Relaxed structures: NiS2

One point defect at a time was put into NiS2: Ni-on-S antisite; Ni vacancy. The perfect cell has 24 atoms. Its lattice was held, and the atoms relaxed.

A neutral Ni-on-S antisite in NiS2 (Pa-3), 24-atom cell, relaxed in PBEsol (Quantum ESPRESSO):
{"group": "R3", "cell": {"a": 7.804, "c": 19.116}, "sites": [["Ni", "3a", 0, 0, 0.0012], ["Ni", "3a", 0, 0, 0.1852], ["Ni", "3a", 0, 0, 0.5017], ["Ni", "9b", 0.0027, 0.5011, 0.0006], ["Ni", "9b", 0.0202, 0.5107, 0.4994], ["S", "3a", 0, 0, 0.296], ["S", "3a", 0, 0, 0.692], ["S", "3a", 0, 0, 0.8017], ["S", "9b", 0.0159, 0.2653, 0.5657], ["S", "9b", 0.0201, 0.2538, 0.0703], ["S", "9b", 0.0901, 0.6823, 0.1031], ["S", "9b", 0.0937, 0.6866, 0.6016]]}

A neutral Ni-on-S antisite in NiS2 (Pa-3), 24-atom cell, relaxed in LDA (CP2K):
{"group": "R3", "cell": {"a": 7.732, "c": 18.939}, "sites": [["Ni", "3a", 0, 0, 0.0011], ["Ni", "3a", 0, 0, 0.1844], ["Ni", "3a", 0, 0, 0.5016], ["Ni", "9b", 0.0023, 0.501, 0.0008], ["Ni", "9b", 0.018, 0.5101, 0.4995], ["S", "3a", 0, 0, 0.2961], ["S", "3a", 0, 0, 0.6921], ["S", "3a", 0, 0, 0.8026], ["S", "9b", 0.0141, 0.2642, 0.5656], ["S", "9b", 0.0191, 0.2537, 0.0699], ["S", "9b", 0.09, 0.6813, 0.1031], ["S", "9b", 0.093, 0.6857, 0.6018]]}

A neutral Ni vacancy in NiS2 (Pa-3), 24-atom cell, relaxed in LDA (CP2K):
{"group": "R-3", "cell": {"a": 7.732, "c": 18.939}, "sites": [["Ni", "3b", 0, 0, 0.5], ["Ni", "9d", 0, 0.5, 0.5], ["Ni", "9e", 0, 0.5, 0], ["S", "6c", 0, 0, 0.1935], ["S", "6c", 0, 0, 0.3045], ["S", "18f", 0.0176, 0.264, 0.0654], ["S", "18f", 0.026, 0.2594, 0.5654]]}
